Relaxed structures: PdGe

The crystal structure of PdGe was changed from Pnma to wurtzite, NiAs type or zinc blende. The composition was held, and the atoms and the lattice relaxed within each structure's symmetry.

PdGe (P63/mmc), started as wurtzite, unstable to distortion according to a learned potential, relaxed in PBE (GPAW):
{"group": "P6_3/mmc", "cell": {"a": 4.359, "c": 5.025}, "sites": [["Ge", "2c", "1/3", "2/3", 0.25], ["Pd", "2d", "1/3", "2/3", 0.75]]}

PdGe (P63/mmc), started as NiAs type, unstable to distortion according to a learned potential, relaxed in PBE (GPAW):
{"group": "P6_3/mmc", "cell": {"a": 3.699, "c": 5.828}, "sites": [["Ge", "2c", "1/3", "2/3", 0.25], ["Pd", "2a", 0, 0, 0]]}

PdGe (F-43m), unstable to distortion according to a learned potential, relaxed in PBE (GPAW):
{"group": "F-43m", "cell": {"a": 5.633}, "sites": [["Ge", "4d", 0.25, 0.25, 0.75], ["Pd", "4a", 0, 0, 0]]}
